Relaxed structures: Mo5Ge3

In Mo5Ge3, one Mo atom in 20 (6-fold site) was replaced by Re or Pb. All runs used one cell of 32 atoms, in which the atoms and the lattice relaxed.

Mo5Ge3 (C2/c), relaxed in BEEF-vdW (VASP):
{"group": "C2/c", "cell": {"a": 11.1, "b": 9.912, "c": 4.996, "beta": 116.75}, "sites": [["Ge", "4e", 0, 0.0001, 0.25], ["Ge", "8f", 0.1678, 0.3322, 0.6675], ["Mo", "4e", 0, 0.5, 0.75], ["Mo", "8f", 0.0774, 0.2299, 0.0772], ["Mo", "8f", 0.2299, 0.0774, 0.7302]]}

Re substituting for Mo (6-fold site) in Mo5Ge3 (C2/c), 1 in 20, relaxed in r2SCAN (our DFT code):
32
Lattice="-4.9177 -4.9164 2.4812 -4.9177 4.9164 -2.4812 0 -0.0013 -9.9272" pbc="T T T"
Mo -7.573 0.76 -9.928
Ge -3.271 1.648 -9.923
Mo -5.68 2.654 -9.925
Re -4.914 -0.001 -8.686
Ge 0.001 -0.001 -8.686
Ge -3.271 -1.65 -7.45
Mo -2.262 0.758 -7.453
Ge -6.564 1.643 -7.455
Mo -4.158 2.655 -7.451
Mo -5.68 -2.656 -7.448
Mo -7.573 -0.762 -7.445
Mo -4.919 -0.002 -6.196
Mo -4.152 -2.656 -4.969
Ge -6.571 -1.656 -4.955
Mo -2.261 -0.764 -4.968
Mo -7.574 0.76 -4.968
Ge -3.266 1.65 -4.958
Mo -5.68 2.655 -4.969
Ge -4.919 -4.914 -3.724
Ge -9.834 0 -3.723
Mo -4.919 0 -3.723
Ge -4.919 4.913 -3.722
Mo -5.68 -2.656 -2.477
Ge -3.266 -1.651 -2.487
Mo -7.574 -0.761 -2.477
Mo -2.261 0.763 -2.477
Ge -6.571 1.655 -2.491
Mo -4.152 2.655 -2.476
Mo -4.919 0.001 -1.249
Mo -4.158 -2.656 0.005
Ge -6.564 -1.644 0.01
Mo -2.262 -0.759 0.007

Re substituting for Mo (6-fold site) in Mo5Ge3 (C2/c), 1 in 20, relaxed in PBEsol (our DFT code):
32
Lattice="-4.8925 -4.8909 2.4679 -4.8925 4.8909 -2.4679 0 -0.0026 -9.8768" pbc="T T T"
Mo -7.536 0.749 -9.876
Ge -3.249 1.642 -9.875
Mo -5.646 2.64 -9.873
Re -4.89 -0.002 -8.642
Ge 0.001 -0.002 -8.642
Mo -5.646 -2.645 -7.411
Ge -3.249 -1.647 -7.41
Mo -7.536 -0.754 -7.408
Mo -2.249 0.748 -7.415
Ge -6.534 1.639 -7.411
Mo -4.141 2.641 -7.413
Mo -4.893 -0.003 -6.163
Ge -0.001 0 -6.174
Mo -4.137 -2.646 -4.943
Ge -6.54 -1.651 -4.931
Mo -2.247 -0.756 -4.941
Mo -7.538 0.751 -4.941
Ge -3.246 1.644 -4.935
Mo -5.646 2.643 -4.941
Ge -9.783 -0.001 -3.704
Mo -4.893 -0.001 -3.704
Mo -5.646 -2.645 -2.466
Ge -3.246 -1.646 -2.473
Mo -7.538 -0.753 -2.466
Mo -2.247 0.754 -2.467
Ge -6.54 1.649 -2.477
Mo -4.137 2.644 -2.465
Mo -4.893 0.001 -1.245
Ge -0.001 -0.002 -1.234
Mo -4.141 -2.643 0.006
Ge -6.534 -1.641 0.004
Mo -2.249 -0.75 0.007

Re substituting for Mo (6-fold site) in Mo5Ge3 (C2/c), 1 in 20, relaxed in BEEF-vdW (VASP):
32
Lattice="-4.9503 -4.9495 2.5004 -4.9503 4.9495 -2.5004 0 -0.0007 -10.0028" pbc="T T T"
Mo -7.623 0.764 -10.003
Ge -3.291 1.66 -9.995
Mo -5.716 2.672 -10
Ge -9.898 -0.001 -8.752
Re -4.953 -0.001 -8.752
Mo -5.716 -2.673 -7.505
Ge -3.291 -1.661 -7.51
Mo -7.623 -0.766 -7.502
Mo -2.277 0.762 -7.511
Ge -6.609 1.656 -7.505
Mo -4.187 2.672 -7.51
Ge -0.002 0.002 -6.253
Mo -4.95 -0.004 -6.243
Mo -4.182 -2.674 -5.007
Ge -6.615 -1.666 -4.989
Mo -2.276 -0.767 -5.004
Mo -7.625 0.764 -5.007
Ge -3.286 1.662 -4.998
Mo -5.715 2.673 -5.007
Ge -9.898 0 -3.751
Mo -4.95 0 -3.751
Mo -5.715 -2.674 -2.495
Ge -3.286 -1.662 -2.504
Mo -7.625 -0.764 -2.495
Mo -2.276 0.767 -2.498
Ge -6.615 1.666 -2.513
Mo -4.182 2.673 -2.495
Mo -4.95 0.003 -1.259
Ge -0.002 -0.003 -1.249
Mo -4.187 -2.673 0.008
Ge -6.609 -1.657 0.003
Mo -2.277 -0.763 0.009

Pb substituting for Mo (6-fold site) in Mo5Ge3 (C2/c), 1 in 20, relaxed in r2SCAN (our DFT code):
32
Lattice="-4.9265 -4.9024 2.6246 -4.9265 4.9024 -2.6246 0 0.0831 -10.3409" pbc="T T T"
Ge -3.181 1.856 -10.892
Mo -7.677 0.812 -10.415
Mo -5.554 2.716 -10.169
Pb -4.332 0.073 -9.048
Ge -0.147 0.073 -9.048
Mo -5.554 -2.57 -7.928
Ge -6.622 1.619 -7.825
Mo -7.677 -0.667 -7.682
Mo -4.277 2.66 -7.629
Mo -2.126 0.639 -7.396
Ge -3.181 -1.711 -7.205
Ge -9.772 0.003 -6.369
Mo -5.04 0.001 -6.417
Ge -6.671 -1.73 -5.285
Ge -3.358 1.644 -5.177
Mo -5.77 2.659 -5.189
Mo -7.558 0.815 -5.108
Mo -4.237 -2.673 -4.999
Mo -2.245 -0.748 -4.986
Ge -9.804 0.031 -3.878
Mo -5.045 0.031 -3.878
Mo -2.245 0.811 -2.77
Mo -4.237 2.736 -2.757
Mo -5.77 -2.597 -2.566
Ge -3.358 -1.582 -2.579
Mo -7.558 -0.753 -2.648
Ge -6.671 1.792 -2.471
Ge -9.772 0.059 -1.387
Mo -5.04 0.061 -1.338
Mo -2.126 -0.576 -0.36
Mo -4.277 -2.597 -0.127
Ge -6.622 -1.557 0.069

Pb substituting for Mo (6-fold site) in Mo5Ge3 (C2/c), 1 in 20, relaxed in PBEsol (our DFT code):
32
Lattice="-4.9022 -4.8789 2.5863 -4.9022 4.8789 -2.5863 0 0.0604 -10.2319" pbc="T T T"
Ge -3.164 1.812 -10.734
Mo -7.634 0.778 -10.286
Mo -5.547 2.702 -10.135
Pb -4.4 0.053 -8.953
Ge -0.105 0.053 -8.953
Mo -5.547 -2.597 -7.771
Ge -6.587 1.621 -7.713
Mo -7.634 -0.673 -7.62
Mo -4.242 2.651 -7.553
Mo -2.135 0.651 -7.383
Ge -3.164 -1.707 -7.172
Ge -9.743 -0.008 -6.319
Mo -4.998 0 -6.343
Ge -6.633 -1.712 -5.229
Mo -7.528 0.793 -5.06
Ge -3.324 1.64 -5.126
Mo -5.725 2.647 -5.124
Mo -4.212 -2.663 -4.962
Mo -2.23 -0.744 -4.951
Ge -9.761 0.023 -3.837
Mo -5.003 0.023 -3.837
Mo -2.23 0.79 -2.723
Mo -4.212 2.708 -2.712
Mo -7.528 -0.747 -2.614
Mo -5.725 -2.602 -2.55
Ge -3.324 -1.595 -2.548
Ge -6.633 1.757 -2.445
Ge -9.743 0.053 -1.355
Mo -4.998 0.045 -1.331
Mo -2.135 -0.606 -0.291
Mo -4.242 -2.606 -0.121
Ge -6.587 -1.576 0.039

Pb substituting for Mo (6-fold site) in Mo5Ge3 (C2/c), 1 in 20, relaxed in BEEF-vdW (VASP):
32
Lattice="-4.9603 -4.9407 2.6246 -4.9603 4.9407 -2.6246 0 0.0628 -10.3802" pbc="T T T"
Ge -3.2 1.841 -10.889
Mo -7.723 0.785 -10.427
Mo -5.606 2.739 -10.262
Pb -4.46 0.055 -9.083
Ge -0.12 0.055 -9.083
Mo -5.606 -2.63 -7.903
Ge -6.664 1.646 -7.813
Mo -7.723 -0.675 -7.738
Mo -4.291 2.689 -7.657
Mo -2.159 0.657 -7.473
Ge -3.2 -1.731 -7.276
Ge -9.852 -0.004 -6.409
Mo -5.057 -0.003 -6.431
Ge -6.71 -1.736 -5.31
Ge -3.368 1.659 -5.199
Mo -5.798 2.676 -5.198
Mo -7.614 0.806 -5.13
Mo -4.262 -2.694 -5.032
Mo -2.261 -0.751 -5.023
Ge -9.88 0.024 -3.893
Mo -5.063 0.024 -3.893
Mo -2.261 0.798 -2.762
Mo -4.262 2.741 -2.753
Mo -7.614 -0.759 -2.655
Mo -5.798 -2.629 -2.587
Ge -3.368 -1.612 -2.586
Ge -6.71 1.783 -2.475
Ge -9.852 0.052 -1.376
Mo -5.057 0.05 -1.354
Mo -2.159 -0.61 -0.313
Mo -4.291 -2.642 -0.128
Ge -6.664 -1.599 0.028

Pb substituting for Mo (6-fold site) in Mo5Ge3 (C2/c), 1 in 20, relaxed in HSE06 (our DFT code):
32
Lattice="-4.9076 -4.8996 2.609 -4.9076 4.8996 -2.609 0 0.0966 -10.2543" pbc="T T T"
Ge -3.156 1.871 -10.775
Mo -7.644 0.824 -10.318
Mo -5.512 2.734 -10.035
Pb -4.311 0.084 -8.973
Ge -0.158 0.084 -8.973
Mo -5.512 -2.565 -7.91
Ge -6.596 1.621 -7.757
Mo -7.644 -0.655 -7.627
Mo -4.27 2.681 -7.599
Mo -2.119 0.636 -7.328
Ge -3.156 -1.702 -7.17
Mo -5.024 -0.005 -6.366
Ge -9.728 0.04 -6.324
Ge -6.647 -1.737 -5.251
Mo -5.767 2.651 -5.154
Mo -7.521 0.834 -5.07
Ge -3.358 1.643 -5.149
Mo -4.2 -2.647 -4.962
Mo -2.253 -0.747 -4.937
Ge -9.766 0.036 -3.845
Mo -5.038 0.036 -3.845
Mo -2.253 0.82 -2.754
Mo -4.2 2.719 -2.729
Mo -7.521 -0.762 -2.621
Mo -5.767 -2.579 -2.537
Ge -3.358 -1.57 -2.542
Ge -6.647 1.809 -2.44
Ge -9.728 0.032 -1.367
Mo -5.024 0.077 -1.325
Mo -2.119 -0.563 -0.362
Mo -4.27 -2.609 -0.092
Ge -6.596 -1.548 0.066
